Relaxed structures: ScNb2O6

Films of ScNb2O6 with (010) faces were cut to different thicknesses. Each has the bulk's composition, and bare surfaces. Indices refer to the conventional cell of the ordered crystal (P21/c). On the tetragonal axes of the simpler crystal in which Sc and Nb aren't told apart, (010) is of the type {100}. The in-plane lattice was held at the bulk's, and all atoms relaxed.

The (010) surface of ScNb2O6 (P21/c), 4.8 Å film, relaxed in r2SCAN:
18
Lattice="5.6924 0.0115 0 -0.5569 7.8545 0 0 0 17.3592" pbc="T T F"
O 4.942 4.202 6.412
O 3.03 1.825 6.485
O 0.781 6.929 6.507
Nb 0.379 5.395 7.416
Nb 4.281 2.718 7.459
Sc 2.747 0.102 7.565
O 4.618 0.895 8.257
O 0.482 3.447 8.495
O 2.129 5.957 8.458
O 3.329 3.453 8.864
O 4.975 5.963 8.902
O 1.772 0.889 9.102
Sc 5.593 0.108 9.794
Nb 1.435 2.712 9.9
Nb 3.225 5.401 9.943
O 0.184 1.819 10.874
O 2.095 4.196 10.947
O 3.627 6.935 10.852

The (010) surface of ScNb2O6 (P21/c), 4.8 Å film, relaxed in PBEsol:
18
Lattice="5.6668 0 0 -0.5702 7.8209 0 0 0 17.3592" pbc="T T F"
O 4.903 4.188 6.407
O 3.012 1.805 6.488
O 0.783 6.882 6.497
Nb 0.366 5.364 7.425
Nb 4.263 2.701 7.464
Sc 2.732 0.103 7.566
O 4.586 0.884 8.268
O 0.482 3.435 8.478
O 2.093 5.921 8.473
O 3.315 3.435 8.882
O 4.926 5.921 8.886
O 1.753 0.884 9.091
Sc 5.565 0.103 9.793
Nb 1.429 2.701 9.896
Nb 3.199 5.364 9.934
O 0.179 1.805 10.871
O 3.617 6.882 10.862
O 2.07 4.188 10.952

The (010) surface of ScNb2O6 (P21/c), 7.1 Å film, relaxed in r2SCAN:
27
Lattice="5.6924 0.0115 0 -0.5569 7.8545 0 0 0 19.7385" pbc="T T F"
O 5.074 4.18 6.418
O 3.202 1.758 6.458
O 0.776 6.853 6.556
Nb 4.525 2.565 7.4
Nb 0.456 5.335 7.519
Sc 2.827 0.026 7.607
O 4.744 0.799 8.22
O 2.247 5.794 8.299
O 0.712 3.372 8.36
O 3.543 3.327 8.807
O 5.015 5.941 8.877
O 1.803 0.819 9.058
Nb 1.831 2.764 9.838
Sc 0 0 9.869
Nb 3.305 5.102 9.9
O 3.332 7.047 10.681
O 0.121 1.925 10.862
O 1.593 4.539 10.931
O 2.889 2.072 11.44
O 4.424 4.494 11.378
O 0.392 7.067 11.519
Sc 2.309 7.84 12.132
Nb 4.679 2.531 12.22
Nb 0.61 5.301 12.338
O 4.36 1.013 13.183
O 0.061 3.686 13.321
O 1.934 6.108 13.281

The (010) surface of ScNb2O6 (P21/c), 7.1 Å film, relaxed in PBEsol:
27
Lattice="5.6668 0 0 -0.5702 7.8209 0 0 0 19.7385" pbc="T T F"
O 5.048 4.145 6.416
O 3.177 1.737 6.468
O 0.766 6.824 6.559
Nb 4.5 2.549 7.414
Nb 0.445 5.308 7.527
Sc 2.816 0.021 7.608
O 4.726 0.786 8.225
O 2.226 5.763 8.304
O 0.697 3.354 8.363
O 3.512 3.32 8.809
O 4.972 5.906 8.879
O 1.797 0.811 9.058
Nb 1.814 2.737 9.838
Sc 0 0 9.869
Nb 3.282 5.084 9.9
O 3.3 7.01 10.68
O 0.125 1.915 10.86
O 1.585 4.501 10.929
O 2.87 2.058 11.435
O 4.4 4.467 11.376
O 0.371 7.035 11.513
Sc 2.281 7.8 12.131
Nb 4.652 2.513 12.212
Nb 0.597 5.272 12.324
O 4.331 0.997 13.179
O 0.048 3.676 13.323
O 1.919 6.084 13.27

The (010) surface of ScNb2O6 (P21/c), 9.5 Å film, relaxed in r2SCAN:
36
Lattice="5.6924 0.0115 0 -0.5569 7.8545 0 0 0 22.1178" pbc="T T F"
O 5.012 4.186 6.405
O 3.102 1.816 6.47
O 0.758 6.828 6.506
Nb 4.426 2.605 7.428
Nb 0.367 5.352 7.51
Sc 2.754 0.053 7.572
O 4.674 0.859 8.22
O 0.706 3.411 8.316
O 2.139 5.825 8.33
O 3.505 3.464 8.788
O 4.923 6.02 8.838
O 1.708 0.82 9.002
Nb 1.762 2.722 9.816
Nb 3.244 5.267 9.89
Sc 5.635 0.136 9.955
O 3.305 7.104 10.656
O 1.448 4.441 10.834
O 0.155 2.034 10.86
O 3.001 2.04 11.258
O 4.295 4.446 11.284
O 0.459 7.099 11.462
Sc 2.789 0.13 12.163
Nb 0.398 5.262 12.228
Nb 4.608 2.728 12.301
O 4.554 0.826 13.115
O 0.659 3.458 13.33
O 2.077 6.014 13.28
O 3.552 3.417 13.802
O 4.986 5.83 13.787
O 1.828 0.854 13.898
Sc 5.6 0.059 14.546
Nb 3.213 5.358 14.607
Nb 1.58 2.6 14.69
O 0.255 1.811 15.648
O 3.604 6.834 15.612
O 2.165 4.181 15.713

The (010) surface of ScNb2O6 (P21/c), 9.5 Å film, relaxed in PBEsol:
36
Lattice="5.6668 0 0 -0.5702 7.8209 0 0 0 22.1178" pbc="T T F"
O 4.97 4.158 6.423
O 3.066 1.8 6.498
O 0.761 6.786 6.515
Nb 4.387 2.599 7.461
Nb 0.356 5.323 7.537
Sc 2.749 0.038 7.574
O 4.649 0.846 8.235
O 0.703 3.387 8.311
O 2.111 5.801 8.373
O 3.487 3.484 8.821
O 4.878 5.984 8.859
O 1.695 0.799 9.002
Nb 1.75 2.674 9.808
Sc 5.607 0.128 9.946
Nb 3.226 5.257 9.932
O 3.279 7.085 10.667
O 1.43 4.386 10.808
O 0.169 2.031 10.866
O 3.002 2.031 11.252
O 4.263 4.386 11.31
O 0.446 7.085 11.451
Sc 2.774 0.128 12.172
Nb 0.392 5.257 12.186
Nb 4.583 2.674 12.31
O 4.528 0.799 13.116
O 0.654 3.484 13.296
O 2.045 5.984 13.259
O 4.945 5.801 13.745
O 3.536 3.387 13.807
O 1.815 0.846 13.882
Sc 5.582 0.038 14.544
Nb 3.19 5.323 14.581
Nb 1.553 2.599 14.657
O 0.233 1.8 15.62
O 3.594 6.786 15.603
O 2.137 4.158 15.694
